Relaxed structures: Mg3Y3IrCuZn

One point defect at a time was put into Mg3Y3IrCuZn: Mg vacancy; Ir-on-Y antisite. The perfect cell has 27 atoms. Its lattice was held, and the atoms relaxed.

A neutral Mg vacancy in Mg3Y3IrCuZn (P3), 27-atom cell, relaxed in r2SCAN:
26
Lattice="3.788 -6.561 -3.9135 -7.576 0 -3.9135 3.788 6.561 -3.9135" pbc="T T T"
Ir -0.002 0.032 -9.813
Y 2.078 0.458 -7.865
Cu -3.787 -2.177 -7.821
Y -0.65 -2.004 -7.832
Y -1.423 1.619 -7.832
Cu 0.008 4.347 -7.84
Zn 0.001 -4.367 -5.901
Mg -2.817 -3.767 -5.899
Mg 4.746 -3.763 -5.87
Mg 1.959 -2.195 -5.928
Mg -2.825 -0.608 -5.855
Mg 4.711 -0.579 -5.874
Ir 0.035 0.01 -5.853
Zn -3.798 2.179 -5.889
Mg 0.895 5.97 -5.885
Zn 3.679 2.094 -5.818
Mg 0.945 2.766 -5.844
Mg -1.836 4.348 -5.829
Y -5.497 0.388 -3.962
Y 3.185 4.538 -3.957
Y 2.327 -4.906 -3.893
Y -0.594 -2.046 -3.863
Y -1.438 1.59 -3.933
Cu 0.024 4.387 -3.915
Y 2.075 0.335 -3.808
Ir -0.141 0.121 -1.936

A neutral Mg vacancy in Mg3Y3IrCuZn (P3), 27-atom cell, relaxed in PBEsol:
26
Lattice="3.7579 -6.5089 -3.8671 -7.5159 0 -3.8671 3.7579 6.5089 -3.8671" pbc="T T T"
Ir 0.001 0.022 -9.694
Y 2.068 0.446 -7.765
Cu -0.006 4.312 -7.756
Y -0.658 -1.988 -7.737
Y -1.405 1.614 -7.741
Mg 1.928 -2.183 -5.859
Zn -0.002 -4.336 -5.837
Mg -2.788 -3.751 -5.829
Mg 4.715 -3.74 -5.794
Mg -2.806 -0.586 -5.785
Mg 4.677 -0.568 -5.798
Ir 0.027 0.008 -5.787
Zn -3.769 2.164 -5.816
Mg 0.949 2.739 -5.78
Mg -1.836 4.313 -5.758
Mg 0.892 5.936 -5.821
Zn 3.669 2.089 -5.748
Y -5.453 0.369 -3.92
Y -1.419 1.587 -3.887
Cu 0.03 4.354 -3.869
Y 3.16 4.504 -3.912
Y 2.308 -4.866 -3.843
Cu 3.737 -2.161 -3.847
Y -0.588 -2.026 -3.816
Y 2.057 0.331 -3.769
Ir -0.128 0.116 -1.913
